ZrIr7 (Fm-3m)

This crystal was built from TiIr7 (Fm-3m) by replacing Ti by Zr.

How was it computed?
r2SCAN: meta-GGA DFT (VASP), gave the structure
HSEsol: hybrid DFT (VASP), relaxed for itself
PBEsol: plane-wave DFT (Quantum ESPRESSO), relaxed for itself
PET-OMat-S: machine-learned potential, relaxed for itself

Computing times, on virtual CPUs of a shared Intel Xeon server
Method | k-points | One run
r2SCAN (VASP) | 8×8×8 | not given
r2SCAN (GPAW) | 8×8×8 | 3.7 min on 6 CPUs
PBEsol (Quantum ESPRESSO) | 8×8×8 | not given
M11-L (VASP) | 8×8×8 | not given
MS2 (GPAW) | 8×8×8 | 4.8 min on 4 CPUs
HSEsol (VASP) | 6×6×6 | not given
PET-OMat-S | n/a | under 1 s on 1 CPU
One run is the wall time to compute the 8-atom cell from scratch, at fixed geometry with those k-points, plus any analysis of its bands, orbitals and charges, which differs between methods. HSEsol (VASP) takes its exact exchange from every second k-point along each axis.

HSEsol tends to make a metal's bands too wide and its moments too large, so a GGA is often nearer to measurement. HSEsol is HSE06's screened hybrid on PBEsol in place of PBE. The density of states is a broadened average over interpolated bands, and can be 20% or more from the value at the Fermi level itself. The k-mesh alone can make changes of about 3% in the density of states, so its trend here is hardly resolved.

Where are the atoms?
The crystal is cubic, Fm-3m (No. 225), with a = 7.807 Å. Its sites are Zr 4a (0, 0, 0); Ir 4b (0, 0, 1/2), 24d (0, 1/4, 1/4).

What does the calculation predict?
Property | r2SCAN | HSEsol | PBEsol | PET-OMat-S
Formation energy (eV/atom) | −0.390 | n/a | −0.349 | −0.357
Volume per atom (Å³) | 14.87 | 14.39 | 14.59 | 15.09
Bulk modulus (GPa) | 331 | n/a | 340 | 291
Density of states at E_F (states/eV per atom) | 0.70 | 0.42 | 0.73 | n/a
Shear modulus (GPa) | 194 | n/a | 200 | 177
Debye temperature from elasticity (K) | 418 | n/a | 423 | 401

It has no band gap in r2SCAN, and the states at the Fermi level are mainly Ir d. It has none in HSEsol either. The tight-binding model GFN1-xTB disagrees on the shear modulus, giving 95 GPa.

What is known of its stability?
At 0 K, PET-OMat-S finds no imaginary vibration in a supercell of 64 atoms.